Crystal record: Zn2PCl (P3m1)

The starting structure is that of CdS (P6_3mc), with S replaced by equal parts of P and Cl and Cd replaced by Zn in one ordered arrangement.

PBE+D3(BJ): plane-wave DFT (Quantum ESPRESSO), gave the structure
HSEsol: hybrid DFT (VASP), at the PBE+D3(BJ) geometry
MACE-MPA-0+D3(BJ): machine-learned potential, relaxed for itself
LDA: plane-wave DFT (VASP), relaxed for itself

Computing times, on virtual CPUs of a shared server
Method | k-points | One run
PBE+D3(BJ) (Quantum ESPRESSO) | 9×9×5 | 4.8 min on 2 CPUs
LDA (VASP) | 9×9×5 | not given
r2SCAN (VASP) | 9×9×5 | not given
HSEsol (VASP) | 5×5×3 | not given
MACE-MPA-0+D3(BJ) | n/a | under 1 s on 1 CPU
One run is the wall time to compute the 4-atom cell from scratch, at fixed geometry with those k-points, plus any analysis of its bands, orbitals and charges, which differs between methods.

A machine-learned potential finds that this structure, once disturbed, distorts and gains at least 15 meV per atom. The formation energy's elemental references include orthorhombic P.

The crystal is trigonal (P3m1). Its primitive cell in extended XYZ format, in Å:
4
Lattice="-3.9602 0 0 1.9801 -3.4297 0 0 0 6.513" pbc="T T T"
P -1.98 -1.143 2.589
Cl 0 0 5.709
Zn 0 0 2.793
Zn -1.98 -1.143 0.333

Band gap (eV): PBE+D3(BJ) gives 0.00, HSEsol gives 0.30, LDA gives 0.00
Formation energy (eV/atom): PBE+D3(BJ) gives −0.446, MACE-MPA-0+D3(BJ) gives −0.466
Volume per atom (Å³): PBE+D3(BJ) gives 22.12, MACE-MPA-0+D3(BJ) gives 22.26, LDA gives 20.87

It has no band gap in PBE+D3(BJ).

At 0 K, MACE-MPA-0+D3(BJ) finds it unstable, with imaginary vibration at the zone centre (down to 56i cm⁻¹).